Relaxed structures: NbMoPd4

Films of NbMoPd4 with (110) faces were cut to different thicknesses. Each has the bulk's composition, and bare surfaces. Indices refer to the conventional cell of the ordered crystal (Pmmm). The in-plane lattice was held at the bulk's, and all atoms relaxed.

NbMoPd4 (Pmmm), relaxed in PBEsol (Quantum ESPRESSO):
{"group": "Pmmm", "cell": {"a": 2.764, "b": 3.913, "c": 8.262}, "sites": [["Mo", "1h", 0.5, 0.5, 0.5], ["Nb", "1a", 0, 0, 0], ["Pd", "2q", 0, 0, 0.337], ["Pd", "2t", 0.5, 0.5, 0.1684]]}

The (110) surface of NbMoPd4 (Pmmm), 4.5 Å film, relaxed in r2SCAN (VASP):
12
Lattice="8.3235 0 0 0 4.8246 0 0 0 15.2562" pbc="T T F"
Pd 2.767 3.193 6.436
Pd 5.557 3.193 6.436
Pd 1.383 0.834 6.537
Pd 6.94 0.834 6.537
Nb 0 3.251 6.562
Mo 4.162 0.721 6.744
Mo 4.162 4.113 8.512
Nb 0 1.584 8.694
Pd 1.383 4.001 8.719
Pd 6.94 4.001 8.719
Pd 2.767 1.642 8.821
Pd 5.557 1.642 8.821

The (110) surface of NbMoPd4 (Pmmm), 4.5 Å film, relaxed in PBEsol (Quantum ESPRESSO):
12
Lattice="8.2623 0 0 0 4.7904 0 0 0 15.2562" pbc="T T F"
Pd 2.753 3.181 6.45
Pd 5.51 3.181 6.45
Pd 1.373 0.837 6.544
Pd 6.889 0.837 6.544
Nb 0 3.252 6.562
Mo 4.131 0.735 6.737
Mo 4.131 4.065 8.519
Nb 0 1.548 8.695
Pd 1.373 3.964 8.712
Pd 6.889 3.964 8.712
Pd 2.753 1.62 8.806
Pd 5.51 1.62 8.806

The (110) surface of NbMoPd4 (Pmmm), 6.8 Å film, relaxed in r2SCAN (VASP):
18
Lattice="8.3235 0 0 0 4.8246 0 0 0 17.5124" pbc="T T F"
Pd 1.398 0.867 6.463
Pd 6.925 0.867 6.463
Pd 2.789 3.257 6.483
Pd 5.535 3.257 6.483
Nb 0 3.275 6.578
Mo 4.162 0.794 6.72
Nb 0 1.615 8.756
Pd 2.753 1.615 8.756
Pd 5.571 1.615 8.756
Pd 1.391 4.027 8.756
Mo 4.162 4.027 8.756
Pd 6.933 4.027 8.756
Mo 4.162 2.435 10.792
Nb 0 4.78 10.935
Pd 1.398 2.363 11.049
Pd 6.925 2.363 11.049
Pd 2.789 4.797 11.029
Pd 5.535 4.797 11.029

The (110) surface of NbMoPd4 (Pmmm), 6.8 Å film, relaxed in PBEsol (Quantum ESPRESSO):
18
Lattice="8.2623 0 0 0 4.7904 0 0 0 17.5124" pbc="T T F"
Pd 1.389 0.859 6.488
Pd 6.873 0.859 6.488
Pd 2.771 3.234 6.503
Pd 5.492 3.234 6.503
Nb 0 3.254 6.579
Mo 4.131 0.794 6.708
Nb 0 1.603 8.756
Pd 2.744 1.603 8.756
Pd 5.518 1.603 8.756
Pd 1.379 3.999 8.756
Mo 4.131 3.999 8.756
Pd 6.884 3.999 8.756
Mo 4.131 2.413 10.805
Nb 0 4.744 10.933
Pd 1.389 2.348 11.025
Pd 6.873 2.348 11.025
Pd 2.771 4.763 11.009
Pd 5.492 4.763 11.009

The (110) surface of NbMoPd4 (Pmmm), 9.0 Å film, relaxed in r2SCAN (VASP):
24
Lattice="8.3235 0 0 0 4.8246 0 0 0 19.7686" pbc="T T F"
Pd 2.762 3.233 6.424
Pd 5.562 3.233 6.424
Pd 1.396 0.868 6.473
Pd 6.928 0.868 6.473
Nb 0 3.294 6.508
Mo 4.162 0.755 6.707
Mo 4.162 4.155 8.573
Nb 0 1.635 8.744
Pd 1.386 4.047 8.693
Pd 6.937 4.047 8.693
Pd 2.779 1.692 8.798
Pd 5.545 1.692 8.798
Nb 0 4.815 11.025
Pd 2.779 4.758 10.97
Pd 5.545 4.758 10.97
Pd 1.386 2.402 11.076
Pd 6.937 2.402 11.076
Mo 4.162 2.294 11.196
Mo 4.162 0.87 13.062
Pd 1.396 0.757 13.296
Pd 6.928 0.757 13.296
Nb 0 3.156 13.26
Pd 2.762 3.216 13.345
Pd 5.562 3.216 13.345

The (110) surface of NbMoPd4 (Pmmm), 9.0 Å film, relaxed in PBEsol (Quantum ESPRESSO):
24
Lattice="8.2623 0 0 0 4.7904 0 0 0 19.7686" pbc="T T F"
Pd 1.389 0.859 6.502
Pd 6.874 0.859 6.502
Pd 2.753 3.214 6.467
Pd 5.509 3.214 6.467
Nb 0 3.275 6.524
Mo 4.131 0.763 6.708
Mo 4.131 4.099 8.613
Nb 0 1.614 8.749
Pd 1.376 4.011 8.712
Pd 6.886 4.011 8.712
Pd 2.767 1.664 8.797
Pd 5.495 1.664 8.797
Nb 0 0 11.019
Pd 2.767 4.74 10.971
Pd 5.495 4.74 10.971
Pd 1.376 2.393 11.056
Pd 6.886 2.393 11.056
Mo 4.131 2.305 11.155
Mo 4.131 0.85 13.061
Nb 0 3.129 13.244
Pd 1.389 0.754 13.266
Pd 6.874 0.754 13.266
Pd 2.753 3.19 13.302
Pd 5.509 3.19 13.302
